Crystal record: Mg5TeSe4 (Immm)

Mg5TeSe4 was built from Mg5SSe4 (Immm) by replacing S by Te.

We optimised the atoms and lattice with plane-wave r2SCAN in our DFT code, keeping the symmetry. We then ran the hybrid HSE06 (our DFT code) and the hybrid r2SCANh+SOC (our DFT code) on the result. For comparison we relaxed it with PBEsol (our DFT code).

Computing times, on virtual CPUs of a shared AMD EPYC server
Method | k-points | One run
r2SCAN (our DFT code) | 7×7×7 | 89 s on 1 CPU
PBEsol (our DFT code) | 7×7×7 | 76 s on 1 CPU
r2SCAN+D4 (our DFT code) | 7×7×7 | 58 s on 1 CPU
MGGAC (VASP) | 7×7×7 | not given
HSE06 (our DFT code) | 4×4×4 | 65 s on 2 CPUs
r2SCANh+SOC (our DFT code) | 4×4×4 | 2.4 min on 12 CPUs
One run is the wall time to compute the 10-atom cell from scratch, at fixed geometry with those k-points, plus any analysis of its bands, orbitals and charges, which differs between methods.

r2SCANh is a global hybrid on r2SCAN.

data_Mg5TeSe4
_symmetry_space_group_name_H-M 'Immm'
_symmetry_Int_Tables_number 71
_cell_length_a 3.935
_cell_length_b 5.586
_cell_length_c 19.719
_cell_angle_alpha 90
_cell_angle_beta 90
_cell_angle_gamma 90
loop_
_atom_site_label
_atom_site_fract_x
_atom_site_fract_y
_atom_site_fract_z
Mg1 0 0 0
Mg2 0 0 0.1975
Mg3 0 0 0.3904
Te1 0 0.5 0
Se1 0.5 0 0.1021
Se2 0 0.5 0.2036

Band gap (eV): r2SCAN gives 1.52, HSE06 gives 1.65, PBEsol gives 0.89, r2SCANh+SOC gives 1.94
Formation energy (eV/atom): r2SCAN gives −1.343, PBEsol gives −1.157
Volume per atom (Å³): r2SCAN gives 21.67, PBEsol gives 21.35
Mean static permittivity: r2SCAN gives 21.4
Bulk modulus (GPa): PBEsol gives 61
Harmonic-mean hole mass (m_e): r2SCAN gives 0.46, PBEsol gives 0.42
Long-wavelength refractive index: r2SCAN gives 2.48
Shear modulus (GPa): PBEsol gives 41
Debye temperature from elasticity (K): PBEsol gives 363
Highest TO phonon at Γ (cm⁻¹): r2SCAN gives 296, PBEsol gives 290

In r2SCAN the gap is nearly direct; the valence edge is mainly Te p and Se p; the conduction edge is mainly Mg s.

At 0 K, r2SCAN finds no imaginary vibration at the zone centre.